Relaxed structures: GeBi2Te4

In a sheet of GeBi2Te4, one Te atom in 16 (next to 3 Bi) was replaced by P, S or As. All runs used one cell of 28 atoms, in which the atoms and the in-plane lattice relaxed.

A sheet of GeBi2Te4, relaxed in PBE (GPAW):
28
Lattice="8.672 0 0 -4.336 7.5102 0 0 0 24.2004" pbc="T T F"
Te 0 0 6.43
Te 4.336 0 6.43
Te -2.168 3.755 6.43
Te 2.168 3.755 6.43
Ge 0 2.503 7.801
Ge 4.336 2.503 7.801
Ge -2.168 6.258 7.801
Ge 2.168 6.258 7.801
Te 2.168 1.252 9.994
Te 6.504 1.252 9.994
Te 0 5.007 9.994
Te 4.336 5.007 9.994
Bi 0 0 11.784
Bi 4.336 0 11.784
Bi -2.168 3.755 11.784
Bi 2.168 3.755 11.784
Te 0 2.503 13.882
Te 4.336 2.503 13.882
Te -2.168 6.258 13.882
Te 2.168 6.258 13.882
Bi 2.168 1.252 15.988
Bi 6.504 1.252 15.988
Bi 0 5.007 15.988
Bi 4.336 5.007 15.988
Te 0 0 17.749
Te 4.336 0 17.749
Te -2.168 3.755 17.749
Te 2.168 3.755 17.749

P substituting for Te (next to 3 Bi) in a sheet of GeBi2Te4, 1 in 16, spin-polarized, relaxed in PBE (GPAW):
28
Lattice="8.5938 0 0 -4.2969 7.4425 0 0 0 24.2004" pbc="T T F"
Te 0 0 6.429
Te -2.143 3.724 6.389
Te 2.143 3.724 6.389
Te 0 7.437 6.389
Ge 0 2.498 7.802
Ge 4.297 2.481 7.754
Ge -2.133 6.193 7.802
Ge 2.133 6.193 7.802
Te 2.157 1.245 9.948
Te 6.437 1.245 9.948
Te 4.297 4.952 9.948
Te 0 4.962 9.956
Bi 0 0 11.742
Bi 4.297 0.026 11.838
Bi 2.171 3.708 11.838
Bi 6.423 3.708 11.838
Te 4.297 2.481 13.795
Te 0 2.476 13.852
Te -2.153 6.205 13.852
Te 2.153 6.205 13.852
Bi 0 4.962 16.019
Bi 2.019 1.166 16.123
Bi 6.575 1.166 16.123
Bi 4.297 5.111 16.123
P 0 0 17.541
Te -2.121 3.737 17.809
Te 2.121 3.737 17.809
Te 0 7.411 17.809

S substituting for Te (next to 3 Bi) in a sheet of GeBi2Te4, 1 in 16, relaxed in PBE (GPAW):
28
Lattice="8.6271 0 0 -4.3136 7.4713 0 0 0 24.2004" pbc="T T F"
Te 0 0 6.404
Te -2.154 3.737 6.416
Te 2.154 3.737 6.416
Te 0 7.468 6.416
Ge 0 2.486 7.794
Ge 4.314 2.49 7.798
Ge -2.161 6.228 7.794
Ge 2.161 6.228 7.794
Te 2.152 1.242 9.997
Te 6.475 1.242 9.997
Te 0 4.981 10.002
Te 4.314 4.986 9.997
Bi 0 0 11.825
Bi 4.314 0.009 11.793
Bi 2.165 3.731 11.793
Bi 6.462 3.731 11.793
Te 0 2.502 13.895
Te -2.147 6.221 13.895
Te 2.147 6.221 13.895
Te 4.314 2.49 13.959
Bi 2.104 1.215 16.016
Bi 6.523 1.215 16.016
Bi 4.314 5.041 16.016
Bi 0 4.981 16.076
S 0 0 17.333
Te 4.314 0.008 17.795
Te 2.164 3.732 17.795
Te 6.463 3.732 17.795

As substituting for Te (next to 3 Bi) in a sheet of GeBi2Te4, 1 in 16, spin-polarized, relaxed in PBE (GPAW):
28
Lattice="8.6082 0 0 -4.3041 7.4549 0 0 0 24.2004" pbc="T T F"
Te 0 0 6.434
Te -2.147 3.731 6.392
Te 2.147 3.731 6.392
Te 0 7.449 6.392
Ge 0 2.503 7.803
Ge 4.304 2.485 7.752
Ge -2.136 6.203 7.803
Ge 2.136 6.203 7.803
Te 2.161 1.248 9.948
Te 6.447 1.248 9.948
Te 4.304 4.959 9.948
Te 0 4.97 9.954
Bi 0 0 11.729
Bi 4.304 0.022 11.836
Bi 2.172 3.716 11.836
Bi 6.437 3.716 11.836
Te 4.304 2.485 13.778
Te 0 2.476 13.85
Te -2.16 6.217 13.85
Te 2.16 6.217 13.85
Bi 0 4.97 15.986
Bi 2.049 1.183 16.116
Bi 6.559 1.183 16.116
Bi 4.304 5.089 16.116
As 0 0 17.666
Te -2.124 3.744 17.794
Te 2.124 3.744 17.794
Te 0 7.423 17.794
